Relaxed structures: Ti4CuGaN2

In Ti4CuGaN2, every Ga atom was replaced by Al or In. Each began in the structure of Ti4CuGaN2, and the atoms and the lattice relaxed within its symmetry.

Ti4CuGaN2 (P-6m2), relaxed in optPBE-vdW (VASP):
{"group": "P-6m2", "cell": {"a": 3.011, "c": 13.204}, "sites": [["Cu", "1a", 0, 0, 0], ["Ga", "1d", "1/3", "2/3", 0.5], ["N", "2i", "2/3", "1/3", 0.247], ["Ti", "2g", 0, 0, 0.335], ["Ti", "2h", "1/3", "2/3", 0.1593]]}

Ti4CuGaN2 (P-6m2), relaxed in LDA (Quantum ESPRESSO):
{"group": "P-6m2", "cell": {"a": 2.94, "c": 12.887}, "sites": [["Cu", "1a", 0, 0, 0], ["Ga", "1d", "1/3", "2/3", 0.5], ["N", "2i", "2/3", "1/3", 0.2462], ["Ti", "2g", 0, 0, 0.3344], ["Ti", "2h", "1/3", "2/3", 0.1579]]}

Ti4CuGaN2 (P-6m2), relaxed in r2SCAN+D3(BJ)-ATM+SOC (our DFT code):
{"group": "P-6m2", "cell": {"a": 2.974, "c": 13.065}, "sites": [["Cu", "1a", 0, 0, 0], ["Ga", "1d", "1/3", "2/3", 0.5], ["N", "2i", "2/3", "1/3", 0.2464], ["Ti", "2g", 0, 0, 0.3351], ["Ti", "2h", "1/3", "2/3", 0.1582]]}

Ti4CuAlN2 (P-6m2), relaxed in PBEsol (our DFT code):
{"group": "P-6m2", "cell": {"a": 2.956, "c": 13.215}, "sites": [["Al", "1d", "1/3", "2/3", 0.5], ["Cu", "1a", 0, 0, 0], ["N", "2i", "2/3", "1/3", 0.2438], ["Ti", "2g", 0, 0, 0.3311], ["Ti", "2h", "1/3", "2/3", 0.1571]]}

Ti4CuInN2 (P-6m2), relaxed in PBEsol (our DFT code):
{"group": "P-6m2", "cell": {"a": 3.007, "c": 13.359}, "sites": [["Cu", "1a", 0, 0, 0], ["In", "1d", "1/3", "2/3", 0.5], ["N", "2i", "2/3", "1/3", 0.238], ["Ti", "2g", 0, 0, 0.3215], ["Ti", "2h", "1/3", "2/3", 0.1536]]}

Ti4CuInN2 (P-6m2), relaxed in optPBE-vdW (VASP):
{"group": "P-6m2", "cell": {"a": 3.056, "c": 13.533}, "sites": [["Cu", "1a", 0, 0, 0], ["In", "1d", "1/3", "2/3", 0.5], ["N", "2i", "2/3", "1/3", 0.2382], ["Ti", "2g", 0, 0, 0.3217], ["Ti", "2h", "1/3", "2/3", 0.1538]]}

Ti4CuInN2 (P-6m2), relaxed in LDA (Quantum ESPRESSO):
{"group": "P-6m2", "cell": {"a": 2.981, "c": 13.205}, "sites": [["Cu", "1a", 0, 0, 0], ["In", "1d", "1/3", "2/3", 0.5], ["N", "2i", "2/3", "1/3", 0.2376], ["Ti", "2g", 0, 0, 0.3215], ["Ti", "2h", "1/3", "2/3", 0.1525]]}

Ti4CuInN2 (P-6m2), relaxed in r2SCAN+D3(BJ)-ATM+SOC (our DFT code):
{"group": "P-6m2", "cell": {"a": 3.016, "c": 13.405}, "sites": [["Cu", "1a", 0, 0, 0], ["In", "1d", "1/3", "2/3", 0.5], ["N", "2i", "2/3", "1/3", 0.2376], ["Ti", "2g", 0, 0, 0.3218], ["Ti", "2h", "1/3", "2/3", 0.1526]]}
